Relaxed structures: SbInSeTe2

In a sheet of SbInSeTe2, every Sb atom was replaced by Al, As or Bi. Each began in the structure of SbInSeTe2, and the atoms and the in-plane lattice relaxed within its symmetry.

A sheet of SbInSeTe2, relaxed in r2SCAN+D3(BJ) (VASP):
5
Lattice="4.1802 0 0 -2.0901 3.6202 0 0 0 19.9566" pbc="T T F"
Te 2.09 1.207 6.569
In 0 0 8.07
Se 0 2.413 9.841
Sb 2.09 1.207 11.629
Te 0 0 13.359

A sheet of AlInSeTe2, unstable to distortion according to a learned potential, relaxed in PBEsol (GPAW):
5
Lattice="3.9538 0 0 -1.9769 3.4241 0 0 0 19.4948" pbc="T T F"
Te 1.977 1.141 6.299
In 0 0 7.981
Se 0 2.283 9.804
Al 1.977 1.141 11.468
Te 0 0 12.859

A sheet of BiInSeTe2, unstable to distortion according to a learned potential, relaxed in PBEsol (GPAW):
5
Lattice="4.192 0 0 -2.096 3.6304 0 0 0 20.0652" pbc="T T F"
Te 2.096 1.21 6.625
In 0 0 8.108
Se 0 2.42 9.849
Bi 2.096 1.21 11.717
Te 0 0 13.509

A sheet of BiInSeTe2, unstable to distortion according to a learned potential, relaxed in r2SCAN+D3(BJ) (VASP):
5
Lattice="4.2232 0 0 -2.1116 3.6574 0 0 0 20.0652" pbc="T T F"
Te 2.112 1.219 6.607
In 0 0 8.088
Se 0 2.438 9.848
Bi 2.112 1.219 11.738
Te 0 0 13.526

A sheet of AlInSeTe2, held on the lattice of SbInSeTe2, relaxed in PBEsol (GPAW):
5
Lattice="4.1507 0 0 -2.0754 3.5946 0 0 0 19.9566" pbc="T T F"
Te 2.075 1.198 6.656
In 0 0 8.189
Se 0 2.396 10.021
Al 2.075 1.198 11.653
Te 0 0 12.948
